Relaxed structures: PtPdSi2

In PtPdSi2, one Si atom in 16 (next to 4 Pd, 2 Pt and 2 Si) was replaced by As or Bi. All runs used one cell of 32 atoms, in which the atoms and the lattice relaxed.

PtPdSi2 (Pmc21), relaxed in LDA:
{"group": "Pmc2_1", "cell": {"a": 3.53, "b": 5.937, "c": 5.515}, "sites": [["Pd", "2a", 0, 0.0554, 0.4979], ["Pt", "2b", 0.5, 0.4374, 0.5021], ["Si", "2a", 0, 0.3312, 0.8216], ["Si", "2b", 0.5, 0.169, 0.1783]]}

As substituting for Si (next to 4 Pd, 2 Pt and 2 Si) in PtPdSi2 (Pmc21), 1 in 16, relaxed in LDA:
32
Lattice="0 5.9589 5.534 0 -5.9528 5.5274 7.0856 0.0031 5.5307" pbc="T T T"
Pd 0.005 0.323 2.77
Si 1.771 0.997 4.559
Pt 1.771 -2.653 5.484
Pd 3.583 -0.316 5.517
Pt 1.771 3.358 5.522
Pd 0.007 5.632 5.545
Si 0.006 -3.986 6.521
Si 3.537 -3.986 6.521
Si -0.001 1.98 6.523
Si 3.543 1.98 6.523
As 1.771 -0.982 7.308
Si 5.325 -1.004 7.303
Si 1.771 4.95 7.31
Pd 3.538 -5.63 8.298
Pt 1.771 -3.378 8.316
Pt 5.283 -3.33 8.279
Pd 3.625 0.371 8.337
Pt 1.771 2.606 8.273
Pt 5.345 2.626 8.282
Si 3.55 -1.976 9.312
Si 7.075 -1.975 9.269
Si 3.553 3.98 9.272
Si 7.078 3.98 9.315
Si 5.321 -4.934 10.067
Si 1.771 1.009 10.057
Si 5.307 1.022 10.07
Pt 5.314 -2.606 11.049
Pd 7.045 -0.313 11.048
Pd 3.536 -0.321 11.073
Pt 5.314 3.35 11.052
Si 5.303 -1.001 12.834
Pd 7.004 0.374 13.868

Bi substituting for Si (next to 4 Pd, 2 Pt and 2 Si) in PtPdSi2 (Pmc21), 1 in 16, relaxed in LDA:
32
Lattice="0 6.0056 5.5979 0 -5.9874 5.5786 7.1173 0.0091 5.5882" pbc="T T T"
Pd 0.004 0.313 2.77
Si 1.779 0.966 4.617
Pt 1.779 -2.773 5.431
Pd 3.677 -0.29 5.502
Pt 1.779 3.357 5.618
Pd 0.011 5.673 5.613
Si 0.032 -4.005 6.599
Si 3.527 -4.005 6.599
Si 3.592 1.999 6.608
Si 5.352 -1.006 7.371
Bi 1.779 -0.922 7.36
Si 1.779 4.991 7.376
Pd 3.555 -5.674 8.349
Pt 1.779 2.626 8.329
Pt 5.274 -3.317 8.36
Pt 5.402 2.68 8.37
Pt 1.779 -3.448 8.465
Pd 3.752 0.436 8.475
Si 7.098 -1.987 9.339
Si 3.577 4.009 9.348
Si 3.571 -2.011 9.477
Si 7.105 3.986 9.487
Si 1.779 0.99 10.126
Si 5.361 -4.896 10.191
Si 5.315 1.101 10.2
Pd 6.999 -0.281 11.09
Pt 5.354 -2.603 11.167
Pd 3.547 -0.315 11.192
Pt 5.322 3.393 11.177
Si 7.084 2.008 12.196
Si 5.324 -0.997 12.959
Pd 6.924 0.445 14.063
